Crystal record: YZnPb (F-43m)

This crystal was built from YAuPb (F-43m) by replacing Au by Zn.

Method
The geometry is from PBEsol (VASP, 450 eV cutoff) under symmetry constraints. Values from the machine-learned potential PET-OMAD-S and LDA (GPAW) follow a separate relaxation.

Computing times, on virtual CPUs of a shared Intel Xeon server
Method | k-points | One run
PBEsol (VASP) | 10×10×10 | not given
LDA (GPAW) | 10×10×10 | 51 s on 2 CPUs
LAK (VASP) | 10×10×10 | not given
PET-OMAD-S | n/a | under 1 s on 1 CPU
One run is the wall time to compute the 3-atom cell from scratch, at fixed geometry with those k-points, plus any analysis of its bands, orbitals and charges, which differs between methods.

The thermal expansion is from quasi-harmonic theory to first order, for the perfect crystal. Against 85 measured crystals, PBEsol's mean coefficient was typically 8% off in insulators and 12% in metals, mostly too low, and one time in ten a quarter off or more. The phonons were computed in supercells, with k-meshes of their own and a smearing of 0.3 eV. The learned potential's expansion is only a rough guide: typically 10% off PBEsol's, and at times a third or more. A metal's electrons add a small part, which the learned potential leaves out. The heat capacity is that of harmonic phonons and any free electrons at the static lattice, with the work of expansion. Against 97 measured crystals, PBEsol's heat capacity was typically 1.5% off, and one time in ten 5% or more.

Structure
Cubic, F-43m (No. 216), with a = 6.644 Å
Y 4b (0, 0, 1/2)
Zn 4d (1/4, 1/4, 3/4)
Pb 4a (0, 0, 0)

Properties
Property | PBEsol | PET-OMAD-S | LDA
Formation energy (eV/atom) | −0.282 | −0.320 | −0.338
Volume per atom (Å³) | 24.44 | 24.61 | 23.39
Mean linear thermal expansion coefficient at 300 K (10⁻⁶/K) | 19.7 | 31.5 | n/a
Heat capacity at constant pressure at 300 K (J/(K·mol of atoms)) | 25.6 | 26.5 | n/a

It has no band gap in PBEsol.

Stability
At 0 K, PBEsol finds no imaginary vibration at the zone centre.